Relaxed structures: MnFeIrAl

In MnFeIrAl, one Ir atom in 8 was replaced by Co, Cu or Zn. All runs used one cell of 32 atoms, in which the atoms and the lattice relaxed.

MnFeIrAl (R3m), spin-polarized, relaxed in PBEsol (doubtful):
{"group": "R3m", "cell": {"a": 4.115, "c": 10.098}, "sites": [["Al", "3a", 0, 0, 0.5007], ["Fe", "3a", 0, 0, 0.2479], ["Ir", "3a", 0, 0, 0.752], ["Mn", "3a", 0, 0, 0.9993]]}

MnFeIrAl (R3m), spin-polarized, relaxed in r2SCAN (doubtful):
{"group": "R3m", "cell": {"a": 4.197, "c": 20.825}, "sites": [["Al", "3a", 0, 0, 0.2527], ["Al", "3a", 0, 0, 0.7482], ["Fe", "3a", 0, 0, 0.1283], ["Fe", "3a", 0, 0, 0.6217], ["Ir", "3a", 0, 0, 0.3758], ["Ir", "3a", 0, 0, 0.8752], ["Mn", "3a", 0, 0, 0.4984], ["Mn", "3a", 0, 0, 0.9997]]}

Co substituting for Ir in MnFeIrAl (R3m), 1 in 8, spin-polarized, relaxed in PBEsol (doubtful):
{"group": "R3m", "cell": {"a": 8.197, "c": 20.096}, "sites": [["Al", "3a", 0, 0, 0.2462], ["Al", "3a", 0, 0, 0.7504], ["Al", "9b", 0.0077, 0.5039, 0.751], ["Al", "9b", 0.1674, 0.3348, 0.5829], ["Co", "3a", 0, 0, 0.1229], ["Fe", "3a", 0, 0, 0.3758], ["Fe", "3a", 0, 0, 0.8753], ["Fe", "9b", 0.0008, 0.5004, 0.3758], ["Fe", "9b", 0.1672, 0.3345, 0.2099], ["Ir", "3a", 0, 0, 0.6245], ["Ir", "9b", 0.0002, 0.5001, 0.6243], ["Ir", "9b", 0.0002, 0.5001, 0.1241], ["Mn", "3a", 0, 0, 0.0025], ["Mn", "3a", 0, 0, 0.5001], ["Mn", "9b", 0.0013, 0.5006, 0.0004], ["Mn", "9b", 0.1718, 0.3437, 0.8323]]}

Cu substituting for Ir in MnFeIrAl (R3m), 1 in 8, spin-polarized, relaxed in PBEsol (doubtful):
{"group": "R3m", "cell": {"a": 8.212, "c": 20.124}, "sites": [["Al", "3a", 0, 0, 0.2475], ["Al", "3a", 0, 0, 0.7501], ["Al", "9b", 0.0073, 0.5037, 0.7506], ["Al", "9b", 0.1672, 0.3344, 0.583], ["Cu", "3a", 0, 0, 0.1255], ["Fe", "3a", 0, 0, 0.3762], ["Fe", "3a", 0, 0, 0.8748], ["Fe", "9b", 0.0036, 0.5018, 0.3757], ["Fe", "9b", 0.1676, 0.3352, 0.2094], ["Ir", "3a", 0, 0, 0.6241], ["Ir", "9b", 0.0002, 0.5001, 0.6242], ["Ir", "9b", 0.0006, 0.5003, 0.1242], ["Mn", "3a", 0, 0, 0.0025], ["Mn", "3a", 0, 0, 0.4999], ["Mn", "9b", 0.0011, 0.5006, 0.0002], ["Mn", "9b", 0.1696, 0.3392, 0.8326]]}

Cu substituting for Ir in MnFeIrAl (R3m), 1 in 8, spin-polarized, relaxed in r2SCAN (doubtful):
{"group": "R3m", "cell": {"a": 8.373, "c": 20.72}, "sites": [["Al", "3a", 0, 0, 0.2507], ["Al", "3a", 0, 0, 0.7496], ["Al", "9b", 0.0055, 0.5028, 0.7501], ["Al", "9b", 0.1669, 0.3339, 0.5822], ["Cu", "3a", 0, 0, 0.1271], ["Fe", "3a", 0, 0, 0.375], ["Fe", "3a", 0, 0, 0.8768], ["Fe", "9b", 0.0006, 0.5003, 0.3771], ["Fe", "9b", 0.0015, 0.5008, 0.8767], ["Ir", "3a", 0, 0, 0.6207], ["Ir", "9b", 0.0009, 0.5005, 0.1231], ["Ir", "9b", 0.0011, 0.5005, 0.6236], ["Mn", "3a", 0, 0, 0.0028], ["Mn", "3a", 0, 0, 0.4982], ["Mn", "9b", 0.0005, 0.5002, 0.4999], ["Mn", "9b", 0.1687, 0.3374, 0.3338]]}

Zn substituting for Ir in MnFeIrAl (R3m), 1 in 8, spin-polarized, relaxed in PBEsol (doubtful):
{"group": "R3m", "cell": {"a": 8.227, "c": 20.164}, "sites": [["Al", "3a", 0, 0, 0.2502], ["Al", "3a", 0, 0, 0.7498], ["Al", "9b", 0.0012, 0.5006, 0.7496], ["Al", "9b", 0.167, 0.3341, 0.583], ["Fe", "3a", 0, 0, 0.3764], ["Fe", "3a", 0, 0, 0.8746], ["Fe", "9b", 0.0022, 0.5011, 0.3763], ["Fe", "9b", 0.1668, 0.3335, 0.2092], ["Ir", "3a", 0, 0, 0.6239], ["Ir", "9b", 0.001, 0.5005, 0.6238], ["Ir", "9b", 0.1667, 0.3335, 0.4575], ["Mn", "3a", 0, 0, 0.0023], ["Mn", "3a", 0, 0, 0.5001], ["Mn", "9b", 0.0007, 0.5004, 0.0001], ["Mn", "9b", 0.1687, 0.3374, 0.8327], ["Zn", "3a", 0, 0, 0.1259]]}

Zn substituting for Ir in MnFeIrAl (R3m), 1 in 8, spin-polarized, relaxed in r2SCAN (doubtful):
{"group": "R3m", "cell": {"a": 8.428, "c": 20.716}, "sites": [["Al", "3a", 0, 0, 0.2556], ["Al", "3a", 0, 0, 0.7497], ["Al", "9b", 0.0031, 0.5015, 0.2479], ["Al", "9b", 0.1693, 0.3386, 0.0841], ["Fe", "3a", 0, 0, 0.3745], ["Fe", "3a", 0, 0, 0.8778], ["Fe", "9b", 0.0045, 0.5022, 0.8773], ["Fe", "9b", 0.1669, 0.3338, 0.7046], ["Ir", "3a", 0, 0, 0.6236], ["Ir", "9b", 0.0038, 0.5019, 0.6244], ["Ir", "9b", 0.1668, 0.3336, 0.4576], ["Mn", "3a", 0, 0, 0.0038], ["Mn", "3a", 0, 0, 0.4988], ["Mn", "9b", 0.0004, 0.5002, 0.0011], ["Mn", "9b", 0.0018, 0.5009, 0.4984], ["Zn", "3a", 0, 0, 0.1299]]}
